RbNaLiAs (R3m)

The starting structure is a calculated one from the Alexandria database (agm005192502).

How was it computed?
VASP relaxed the cell in HSE06, with PBE PAW potentials (Li_sv, Na_pv, As, Rb_sv), a 520 eV cutoff, Gaussian smearing of 0.1 eV, 25% exact exchange screened at 0.2 1/Å, and energies, forces and stresses corrected to twice the k-points along each axis by r2SCAN's change. That geometry also served for r2SCAN+rVV10 (VASP). A copy was also relaxed with r2SCAN (VASP) and the machine-learned potential PET-OMat-S.

Computing times, on virtual CPUs of a shared Intel Xeon server
Method | k-points | One run
HSE06 (VASP) | 5×5×5 | 5.6 min on 12 CPUs
r2SCAN (VASP) | 9×9×9 | 3.2 min on 1 CPU
r2SCAN+rVV10 (VASP) | 9×9×9 | 6.2 min on 1 CPU
HSE12s (VASP) | 5×5×5 | 5 min on 8 CPUs
PET-OMat-S | n/a | under 1 s on 1 CPU
One run is the wall time to compute the 4-atom cell from scratch, at fixed geometry with those k-points, plus any analysis of its bands, orbitals and charges, which differs between methods. Semilocal runs correct the energies, forces and stresses of HSE06 (VASP) for a coarse k-mesh, and a single run's time leaves them out.

Where are the atoms?
data_RbNaLiAs
_symmetry_space_group_name_H-M 'R3m'
_symmetry_Int_Tables_number 160
_cell_length_a 4.746
_cell_length_b 4.746
_cell_length_c 18.748
_cell_angle_alpha 90
_cell_angle_beta 90
_cell_angle_gamma 120
loop_
_atom_site_label
_atom_site_fract_x
_atom_site_fract_y
_atom_site_fract_z
Li1 0 0 0.5364
Na1 0 0 0.819
As1 0 0 0.2028
Rb1 0 0 0.9996

What does the calculation predict?
Property | Method and value
Band gap (eV) | HSE06 gives 0.45, r2SCAN gives 0.27, r2SCAN+rVV10 gives 0.19
Formation energy (eV/atom) | HSE06 gives −0.500, r2SCAN gives −0.569, PET-OMat-S gives −0.434
Volume per atom (Å³) | HSE06 gives 30.48, r2SCAN gives 30.48, PET-OMat-S gives 31.23
Bulk modulus (GPa) | PET-OMat-S gives 14
Shear modulus (GPa) | PET-OMat-S gives 7
Debye temperature from elasticity (K) | PET-OMat-S gives 179

In HSE06 the conduction edge is mainly As s and Rb s. mBEEF in the program VASP has no result, as its relaxation didn't settle in 14 steps.

What is known of its stability?
At 0 K, PBEsol in the program VASP finds no imaginary vibration at the zone centre.